Relaxed structures: Nb2O5

A uniaxial stress strained Nb2O5 along [001]. Positive strain is tensile. The atoms and the rest of the lattice relaxed, so that the only stress is the imposed one.

Nb2O5 (Cmmm), unstable to distortion according to a learned potential, relaxed in PBEsol:
{"group": "Cmmm", "cell": {"a": 3.828, "b": 13.033, "c": 3.854}, "sites": [["Nb", "4i", 0, 0.1457, 0], ["O", "2a", 0, 0, 0], ["O", "4i", 0, 0.3155, 0], ["O", "4j", 0, 0.1507, 0.5]]}

Nb2O5 (Cmmm), -1% uniaxial strain along [001], relaxed in PBEsol:
{"group": "Cmmm", "cell": {"a": 3.834, "b": 13.035, "c": 3.815}, "sites": [["Nb", "4i", 0, 0.1457, 0], ["O", "2a", 0, 0, 0], ["O", "4i", 0, 0.3162, 0], ["O", "4j", 0, 0.1535, 0.5]]}

Nb2O5 (Cmmm), +1% uniaxial strain along [001], relaxed in PBEsol:
{"group": "Cmmm", "cell": {"a": 3.823, "b": 13.032, "c": 3.892}, "sites": [["Nb", "4i", 0, 0.3544, 0], ["O", "2b", 0, 0.5, 0], ["O", "4i", 0, 0.1849, 0], ["O", "4j", 0, 0.3509, 0.5]]}

Nb2O5 (Cmmm), +2% uniaxial strain along [001], relaxed in PBEsol:
{"group": "Cmmm", "cell": {"a": 3.819, "b": 13.031, "c": 3.931}, "sites": [["Nb", "4i", 0, 0.3545, 0], ["O", "2b", 0, 0.5, 0], ["O", "4i", 0, 0.1851, 0], ["O", "4j", 0, 0.3519, 0.5]]}

Nb2O5 (Cmmm), +2% uniaxial strain along [001], other dimensions held, relaxed in PBEsol:
{"group": "Cmmm", "cell": {"a": 3.828, "b": 13.033, "c": 3.931}, "sites": [["Nb", "4i", 0, 0.3544, 0], ["O", "2b", 0, 0.5, 0], ["O", "4i", 0, 0.185, 0], ["O", "4j", 0, 0.3517, 0.5]]}
